Relaxed structures: Sn2GeSi3N8

Biaxial strain was applied to Sn2GeSi3N8 in the (001) plane. Positive strain is tensile. Indices refer to the conventional cell of the ordered crystal (Pm). The atoms and the rest of the lattice relaxed, so that the only stress is the imposed one.

Sn2GeSi3N8 (Pm), -0.5% biaxial strain in the (001) plane, relaxed in PBEsol (VASP):
{"group": "Pm", "cell": {"a": 7.993, "b": 3.069, "c": 8.118, "beta": 118.27}, "sites": [["Ge", "1a", 0.8459, 0, 0.2483], ["N", "1a", 0.027, 0, 0.6879], ["N", "1a", 0.3046, 0, 0.356], ["N", "1a", 0.6584, 0, 0.0031], ["N", "1a", 0.6885, 0, 0.3541], ["N", "1b", 0.2936, 0.5, 0.9906], ["N", "1b", 0.3071, 0.5, 0.6509], ["N", "1b", 0.7194, 0.5, 0.6626], ["N", "1b", 0.9872, 0.5, 0.2974], ["Si", "1a", 0.7801, 0, 0.5942], ["Si", "1b", 0.1573, 0.5, 0.7506], ["Si", "1b", 0.2342, 0.5, 0.4133], ["Sn", "1a", 0.4075, 0, 0.1642], ["Sn", "1b", 0.5892, 0.5, 0.8268]]}

Sn2GeSi3N8 (Pm), +0.5% biaxial strain in the (001) plane, relaxed in PBEsol (VASP):
{"group": "Pm", "cell": {"a": 8.073, "b": 3.1, "c": 8.096, "beta": 118.79}, "sites": [["Ge", "1a", 0.8437, 0, 0.248], ["N", "1a", 0.0298, 0, 0.6895], ["N", "1a", 0.2987, 0, 0.3526], ["N", "1a", 0.6579, 0, 0.0002], ["N", "1a", 0.6888, 0, 0.3551], ["N", "1b", 0.2976, 0.5, 0.9926], ["N", "1b", 0.3065, 0.5, 0.6499], ["N", "1b", 0.7241, 0.5, 0.6656], ["N", "1b", 0.9836, 0.5, 0.2969], ["Si", "1a", 0.7842, 0, 0.5976], ["Si", "1b", 0.1593, 0.5, 0.7509], ["Si", "1b", 0.2294, 0.5, 0.4101], ["Sn", "1a", 0.4074, 0, 0.1662], ["Sn", "1b", 0.589, 0.5, 0.825]]}

Sn2GeSi3N8 (Pm), +1% biaxial strain in the (001) plane, relaxed in PBEsol (VASP):
{"group": "Pm", "cell": {"a": 8.084, "b": 3.115, "c": 8.114, "beta": 119.05}, "sites": [["Ge", "1a", 0.2478, 0, 0.8427], ["N", "1a", 0.3509, 0, 0.2958], ["N", "1a", 0.3555, 0, 0.689], ["N", "1a", 0.6903, 0, 0.0312], ["N", "1a", 0.9987, 0, 0.6576], ["N", "1b", 0.2965, 0.5, 0.9818], ["N", "1b", 0.6494, 0.5, 0.3061], ["N", "1b", 0.6671, 0.5, 0.7264], ["N", "1b", 0.9937, 0.5, 0.2996], ["Si", "1a", 0.5992, 0, 0.7862], ["Si", "1b", 0.4085, 0.5, 0.2271], ["Si", "1b", 0.7511, 0.5, 0.1603], ["Sn", "1a", 0.1673, 0, 0.4074], ["Sn", "1b", 0.824, 0.5, 0.5889]]}

Sn2GeSi3N8 (Pm), +1% biaxial strain in the (001) plane, other dimensions held, relaxed in PBEsol (VASP):
{"group": "Pm", "cell": {"a": 8.114, "b": 3.115, "c": 8.115, "beta": 118.71}, "sites": [["Ge", "1a", 0.8428, 0, 0.2467], ["N", "1a", 0.0305, 0, 0.6913], ["N", "1a", 0.2963, 0, 0.3519], ["N", "1a", 0.6598, 0, 0.9985], ["N", "1a", 0.6888, 0, 0.3547], ["N", "1b", 0.3002, 0.5, 0.9938], ["N", "1b", 0.3061, 0.5, 0.6501], ["N", "1b", 0.7242, 0.5, 0.6645], ["N", "1b", 0.9825, 0.5, 0.2976], ["Si", "1a", 0.7851, 0, 0.5974], ["Si", "1b", 0.1601, 0.5, 0.7523], ["Si", "1b", 0.2275, 0.5, 0.41], ["Sn", "1a", 0.4073, 0, 0.1675], ["Sn", "1b", 0.5887, 0.5, 0.8238]]}
